Computed properties of BaPtAl2 (R-3m)

The starting structure is a calculated one from the Alexandria database (agm003181389).

Method
The geometry is from r2SCAN (our DFT code, 500 eV cutoff) under symmetry constraints. Values from the hybrid HSE06 (our DFT code) follow a separate relaxation.

Computing times, on virtual CPUs of a shared AMD EPYC server
Method | k-points | One run
r2SCAN (our DFT code) | 11×11×11 | 62 s on 1 CPU
rSCAN (GPAW) | 11×11×11 | not given
HSE06 (our DFT code) | 9×9×9 | 33 s on 6 CPUs
One run is the wall time to compute the 4-atom cell from scratch, at fixed geometry with those k-points, plus any analysis of its bands, orbitals and charges, which differs between methods.

The plasma energy is the unscreened one, from the bands' slopes on the Fermi surface, which was sampled on a fine grid of its own, and not on the k-mesh. It is not the plasmon's energy, which is shifted by transitions between bands. Among metals that have been measured, Drude fits to optical data mostly come within 10% of such values for simple and noble metals. They are up to about 40% lower for transition metals and their compounds, and lower still for strongly correlated ones. The mean over directions is a root mean square, and can be far from the value in any one direction: here the values in the basal plane and along c differ by a factor of up to 2.4. Spin-orbit coupling can matter with Pt: in tests on metals with 5d elements, it lowered the plasma energy by 5% typically and 17% at most. The resistivity is only the part that phonons cause in a perfect, ordered crystal, by the Boltzmann equation with harmonic phonons and no thermal expansion. In tests, half of 74 compounds measured 1.1 to 2 times r2SCAN's value, or 1.2 to 2.1 times PBEsol's, in part from their defects. A quarter measured more, carbides often several times as much, and a few about a third less than was computed. Spin-orbit coupling is left out, and can matter with Pt: in tests with Ta, W, Re, Ir and Pt, leaving it out put the resistivity 4 to 36% low. The mean over directions is the inverse of the mean conductivity, and is near a polycrystal's value. HSE06 tends to make a metal's bands too wide and its moments too large, so a GGA is often nearer to measurement.

Structure
The crystal is trigonal (R-3m). Its primitive cell in POSCAR format:
BaPtAl2
1.0
4.3461 0 0
-2.1731 -3.7639 0
0 2.5092 -6.0952
Al Ba Pt
2 1 1
Direct
0.807 0.6141 0.4211
0.193 0.3859 0.5789
0 0 0
0.5 0 0.5

Properties
Property | Method and value
Formation energy (eV/atom) | r2SCAN gives −0.803, HSE06 gives −0.815
Volume per atom (Å³) | r2SCAN gives 24.93, HSE06 gives 24.83
Resistivity from phonons at 300 K (mean over directions), in μΩ cm | r2SCAN gives 41.5
Drude plasma energy (mean over directions), in eV | r2SCAN gives 4.76

It has no band gap in r2SCAN. It has none in HSE06 either.

Stability
At 0 K, r2SCAN finds no imaginary vibration in a supercell of 256 atoms.